Relaxed structures: CrC

Films of CrC with (11-20) faces were cut to different thicknesses. Each has the bulk's composition, and bare surfaces. The in-plane lattice was held at the bulk's, and all atoms relaxed.

The (11-20) surface of CrC (P-6m2), 4.0 Å film, relaxed in PBEsol (GPAW) (doubtful):
6
Lattice="4.6347 0 0 0 2.606 0 0 0 15.6722" pbc="T T F"
Cr 2.421 0 6.605
C 3.77 1.303 6.614
Cr 0 0 7.836
C 1.52 1.303 7.836
Cr 2.421 0 9.067
C 3.77 1.303 9.059

The (11-20) surface of CrC (P-6m2), 5.3 Å film, relaxed in PBEsol (GPAW) (doubtful):
8
Lattice="4.6347 0 0 0 2.606 0 0 0 17.0083" pbc="T T F"
Cr 2.423 0 6.602
C 3.766 1.303 6.638
Cr 0.006 0 7.838
C 1.53 1.303 7.805
Cr 2.323 0 9.17
C 3.847 1.303 9.204
Cr 0.106 0 10.406
C 1.448 1.303 10.37

The (11-20) surface of CrC (P-6m2), 6.7 Å film, relaxed in PBEsol (GPAW) (doubtful):
10
Lattice="4.6347 0 0 0 2.606 0 0 0 18.3444" pbc="T T F"
Cr 2.413 0 6.592
C 3.756 1.303 6.638
Cr 0.009 0 7.836
C 1.541 1.303 7.816
Cr 2.325 0 9.172
C 3.865 1.303 9.172
Cr 0.009 0 10.508
C 1.541 1.303 10.528
C 3.756 1.303 11.706
Cr 2.413 0 11.753

The (11-20) surface of CrC (P-6m2), 8.0 Å film, relaxed in PBEsol (GPAW) (doubtful):
12
Lattice="4.6347 0 0 0 2.606 0 0 0 19.6805" pbc="T T F"
Cr 2.41 0 6.583
C 3.752 1.303 6.639
Cr 0.006 0 7.836
C 1.54 1.303 7.817
Cr 2.328 0 9.174
C 3.868 1.303 9.181
Cr 0.011 0 10.507
C 1.551 1.303 10.5
Cr 2.323 0 11.845
C 3.857 1.303 11.864
C 1.435 1.303 13.042
Cr 0.093 0 13.098
